Relaxed structures: N

A uniaxial stress strained pure N along [110]. Positive strain is tensile. The atoms and the rest of the lattice relaxed, so that the only stress is the imposed one.

N (Pa-3), -1.2% uniaxial strain along [110], relaxed in rev-vdW-DF2 (VASP):
{"group": "P2_1/c", "cell": {"a": 5.464, "b": 5.572, "c": 5.468, "beta": 90.61}, "sites": [["N", "4e", 0.0568, 0.5641, 0.5538], ["N", "4e", 0.4425, 0.0598, 0.5569]]}

N (Pa-3), -2.4% uniaxial strain along [110], relaxed in rev-vdW-DF2 (VASP):
{"group": "P2_1/c", "cell": {"a": 5.393, "b": 5.643, "c": 5.463, "beta": 91.21}, "sites": [["N", "4e", 0.0502, 0.5724, 0.5489], ["N", "4e", 0.4473, 0.0605, 0.5599]]}

N (Pa-3), -3.6% uniaxial strain along [110], relaxed in rev-vdW-DF2 (VASP):
{"group": "P2_1/c", "cell": {"a": 5.357, "b": 5.679, "c": 5.441, "beta": 92.0}, "sites": [["N", "4e", 0.0516, 0.5721, 0.5485], ["N", "4e", 0.445, 0.0592, 0.5587]]}

N (Pa-3), -3.6% uniaxial strain along [110], other dimensions held, relaxed in rev-vdW-DF2 (VASP):
{"group": "P2_1/c", "cell": {"a": 5.405, "b": 5.503, "c": 5.405, "beta": 92.1}, "sites": [["N", "4e", 0.0522, 0.073, 0.0501], ["N", "4e", 0.4439, 0.5563, 0.0622]]}

N (Pa-3), -3.6% uniaxial strain along [110], other dimensions held, relaxed in r2SCAN+D3(BJ) (VASP):
{"group": "P2_1/c", "cell": {"a": 5.308, "b": 5.405, "c": 5.308, "beta": 92.1}, "sites": [["N", "4e", 0.0555, 0.0691, 0.0552], ["N", "4e", 0.4386, 0.5531, 0.0623]]}
